Relaxed structures: In3AsSb2

Films of In3AsSb2 with (11-20) faces were cut to different thicknesses. Each has the bulk's composition, and bare surfaces. Indices refer to the conventional cell of the ordered crystal (P3m1). On the cubic axes of the simpler crystal in which As and Sb aren't told apart, (11-20) is of the type {110}. The in-plane lattice was held at the bulk's, and all atoms relaxed.

The (11-20) surface of In3AsSb2 (P3m1), 4.5 Å film, relaxed in PBEsol (VASP):
12
Lattice="11.0564 0 0 0 7.8153 0 0 0 15.2561" pbc="T T F"
Sb 1.092 1.457 6.115
Sb 8.394 4.149 6.09
As 4.756 6.713 6.376
In 3.612 1.07 7.326
In 10.918 3.712 7.273
In 7.16 6.343 7.357
In 7.16 2.436 7.899
In 3.612 4.978 7.93
In 10.918 7.62 7.983
As 4.756 2.806 8.88
Sb 1.092 5.364 9.141
Sb 8.394 0.242 9.166

The (11-20) surface of In3AsSb2 (P3m1), 6.8 Å film, relaxed in PBEsol (VASP):
18
Lattice="11.0564 0 0 0 7.8153 0 0 0 17.5122" pbc="T T F"
Sb 0.984 1.239 6.152
Sb 8.172 3.831 6.156
As 4.588 6.529 6.389
In 10.891 3.695 6.888
In 7.141 6.321 6.933
In 3.664 1.104 7.017
Sb 8.433 0.226 8.756
In 0.241 0.311 8.756
As 4.735 2.817 8.756
In 7.423 2.894 8.756
Sb 1.084 5.4 8.756
In 3.949 5.435 8.756
In 3.664 1.104 10.496
In 10.891 3.695 10.624
In 7.141 6.321 10.579
As 4.588 6.529 11.123
Sb 0.984 1.239 11.36
Sb 8.172 3.831 11.356

The (11-20) surface of In3AsSb2 (P3m1), 9.0 Å film, relaxed in PBEsol (VASP):
24
Lattice="11.0564 0 0 0 7.8153 0 0 0 19.7683" pbc="T T F"
Sb 1.007 1.259 6.089
Sb 8.204 3.869 6.068
As 4.571 6.532 6.429
In 10.864 3.633 6.997
In 7.095 6.251 7.06
In 3.6 1.056 7.193
In 0.11 0.159 8.54
In 7.362 2.768 8.542
In 3.886 5.325 8.684
Sb 8.351 0.144 8.862
As 4.714 2.754 8.866
Sb 1.048 5.326 8.852
Sb 1.048 1.418 10.917
Sb 8.351 4.052 10.906
As 4.714 6.662 10.902
In 3.886 1.417 11.084
In 0.11 4.067 11.228
In 7.362 6.676 11.226
In 3.6 4.963 12.575
In 7.095 2.343 12.709
In 10.864 7.541 12.771
As 4.571 2.625 13.34
Sb 1.007 5.167 13.68
Sb 8.204 7.776 13.7
